Relaxed structures: Cu2V2O7

In Cu2V2O7, every V atom was replaced by P, Nb or Ta. Each began in the structure of Cu2V2O7, and the atoms and the lattice relaxed within its symmetry.

Cu2P2O7 (C2), held on the lattice of Cu2V2O7, spin-polarized, relaxed in PBE (VASP):
{"group": "C2", "cell": {"a": 8.698, "b": 8.325, "c": 5.416, "beta": 118.78}, "sites": [["Cu", "2b", 0, 0.306, 0.5], ["Cu", "2b", 0, 0.6927, 0.5], ["O", "2a", 0, 0.0057, 0], ["O", "4c", 0.1534, 0.8457, 0.7805], ["O", "4c", 0.1569, 0.152, 0.7753], ["O", "4c", 0.16, 0.4998, 0.7617], ["P", "4c", 0.1648, 0.0003, 0.94]]}
